Relaxed structures: SnTe3

In SnTe3, every Te atom was replaced by S or Se. Each began in the structure of SnTe3, and the atoms and the lattice relaxed within its symmetry.

SnTe3 (P4/nmm), relaxed in PBEsol (VASP):
{"group": "P4/nmm", "origin": 2, "cell": {"a": 4.4, "c": 12.79}, "sites": [["Sn", "2c", 0.25, 0.25, 0.3743], ["Te", "2c", 0.25, 0.25, 0.1298], ["Te", "2c", 0.25, 0.25, 0.6122], ["Te", "2c", 0.25, 0.25, 0.8713]]}

SnTe3 (P4/nmm), relaxed in r2SCAN-L (VASP):
{"group": "P4/nmm", "origin": 2, "cell": {"a": 4.437, "c": 13.216}, "sites": [["Sn", "2c", 0.25, 0.25, 0.3746], ["Te", "2c", 0.25, 0.25, 0.1331], ["Te", "2c", 0.25, 0.25, 0.6063], ["Te", "2c", 0.25, 0.25, 0.8691]]}

SnS3 (P4/nmm), unstable to distortion according to a learned potential, relaxed in PBEsol (VASP):
{"group": "P4/nmm", "origin": 2, "cell": {"a": 3.592, "c": 12.66}, "sites": [["S", "2c", 0.25, 0.25, 0.1285], ["S", "2c", 0.25, 0.25, 0.6074], ["S", "2c", 0.25, 0.25, 0.8798], ["Sn", "2c", 0.25, 0.25, 0.3321]]}

SnS3 (P4/nmm), unstable to distortion according to a learned potential, relaxed in r2SCAN-L (VASP):
{"group": "P4/nmm", "origin": 2, "cell": {"a": 3.634, "c": 13.244}, "sites": [["S", "2c", 0.25, 0.25, 0.1401], ["S", "2c", 0.25, 0.25, 0.6109], ["S", "2c", 0.25, 0.25, 0.8764], ["Sn", "2c", 0.25, 0.25, 0.3339]]}

SnSe3 (P4/nmm), relaxed in PBEsol (VASP):
{"group": "P4/nmm", "origin": 2, "cell": {"a": 3.872, "c": 12.88}, "sites": [["Se", "2c", 0.25, 0.25, 0.1341], ["Se", "2c", 0.25, 0.25, 0.5961], ["Se", "2c", 0.25, 0.25, 0.8742], ["Sn", "2c", 0.25, 0.25, 0.3492]]}

SnSe3 (P4/nmm), relaxed in r2SCAN-L (VASP) (doubtful: it relaxed to a cell whose proportions differ from the given one's by over 8%):
{"group": "P4/nmm", "origin": 2, "cell": {"a": 3.872, "c": 14.117}, "sites": [["Se", "2c", 0.25, 0.25, 0.1482], ["Se", "2c", 0.25, 0.25, 0.6078], ["Se", "2c", 0.25, 0.25, 0.8793], ["Sn", "2c", 0.25, 0.25, 0.3422]]}
